Trigonal Hf4NbN5 from first principles

Hf4NbN5 was built from Ti4NbN5 (R-3m; itself made from TiN by substitution) by replacing Ti by Hf.

Structure relaxed by PBEsol in the program VASP. Relaxed separately: the machine-learned potential MACE-MPA-0 and r2SCAN (our DFT code).

Computing times, on virtual CPUs of a shared Intel Xeon (Granite Rapids) server
Method | k-points | One run
PBEsol (VASP) | 13×13×13 | not given
r2SCAN (our DFT code) | 13×13×13 | 1.8 min on 2 CPUs
MACE-MPA-0 | n/a | under 1 s on 1 CPU
One run is the wall time to compute the 10-atom cell from scratch, at fixed geometry with those k-points, plus any analysis of its bands, orbitals and charges, which differs between methods.

The density of states is a broadened average over interpolated bands, and can be 20% or more from the value at the Fermi level itself.

Method | Formation energy (eV/atom) | Volume per atom (Å³) | Bulk modulus (GPa) | Density of states at E_F (states/eV per atom)
PBEsol | −1.834 | 11.16 | n/a | 0.32
MACE-MPA-0 | −1.667 | 11.54 | 280 | n/a
r2SCAN | −1.736 | 11.43 | n/a | 0.31

It has no band gap in PBEsol, and the states at the Fermi level are mainly Hf d and Nb d.

At 0 K, MACE-MPA-0 finds it unstable, with imaginary vibration in a supercell of 40 atoms (down to 82i cm⁻¹).

{"space_group": "R-3m (No. 166, hexagonal axes)", "abc_angstrom": [3.163, 3.163, 38.623], "angles": [90, 90, 120], "sites": [["N", "6c", 0, 0, 0.3], ["N", "6c", 0, 0, 0.099], ["N", "3b", 0, 0, 0.5], ["Hf", "6c", 0, 0, 0.3985], ["Hf", "6c", 0, 0, 0.2001], ["Nb", "3a", 0, 0, 0]]}